In2ZrTe3 (C2/m)

The starting structure is a calculated one from the Alexandria database (agm005758632).

Structure relaxed by r2SCAN in the program VASP. Relaxed separately: PBEsol (Quantum ESPRESSO), the machine-learned potential PET-OMat-S and vdW-DF3-opt2 (Quantum ESPRESSO).

Computing times, on virtual CPUs of a shared Intel Xeon server
Method | k-points | One run
r2SCAN (VASP) | 5×5×4 | not given
PBEsol (Quantum ESPRESSO) | 5×5×4 | 4.6 min on 8 CPUs
vdW-DF3-opt2 (Quantum ESPRESSO) | 5×5×4 | 2 min on 16 CPUs
HSEsol (VASP) | 2×2×2 | not given
HSE06 (VASP) | 2×2×2 | not given
PET-OMat-S | n/a | under 1 s on 1 CPU
One run is the wall time to compute the 12-atom cell from scratch, at fixed geometry with those k-points, plus any analysis of its bands, orbitals and charges, which differs between methods. Semilocal runs correct the energies, forces and stresses of HSEsol (VASP) and HSE06 (VASP) for a coarse k-mesh, and a single run's time leaves them out.

vdW-DF3-opt2 is a nonlocal van der Waals functional of the third generation, whose exchange and kernel were fitted together to molecular dimers.

The crystal is monoclinic (C2/m). Its primitive cell in POSCAR format:
In2ZrTe3
1.0
3.7953 -6.515 0.0027
3.7953 6.515 0.0027
-2.4582 0 7.7407
Zr In Te
2 4 6
Direct
0.8318 0.1682 0.5
0.1682 0.8318 0.5
0 0 0
0.5 0.5 0.5
0.6578 0.3422 0
0.3422 0.6578 0
0.2099 0.2099 0.7093
0.7901 0.7901 0.2907
0.0643 0.4253 0.2779
0.9357 0.5747 0.7221
0.5747 0.9357 0.7221
0.4253 0.0643 0.2779

Zr has 6 Te at 2.93 to 2.96 Å; In has 6 Te at 3.16 to 3.40 Å.

At 0 K, PET-OMat-S finds no imaginary vibration at the zone centre.

Property | r2SCAN | PBEsol | PET-OMat-S | vdW-DF3-opt2
Formation energy (eV/atom) | −0.639 | −0.500 | −0.546 | −0.551
Volume per atom (Å³) | 31.91 | 29.93 | 32.30 | 31.27
Bulk modulus (GPa) | n/a | n/a | 28 | n/a

It has no band gap in r2SCAN. It has none in HSEsol or HSE06 either.